Relaxed structures: InGaSe2

Sheets with different numbers of (0001) layers were taken from layered InGaSe2, stacked as in the bulk. Indices refer to the conventional cell of the ordered crystal (R3m). Each sheet stands free in vacuum, and its atoms and in-plane lattice relaxed.

A sheet of InGaSe2 (R3m), 1 layer, relaxed in PBE+D3(BJ) (Quantum ESPRESSO):
4
Lattice="3.8968 0 0 -1.9484 3.3748 0 0 0 18.1144" pbc="T T F"
Se 0 0 6.491
Ga 0 2.25 7.625
In 0 2.25 10.253
Se 0 0 11.62
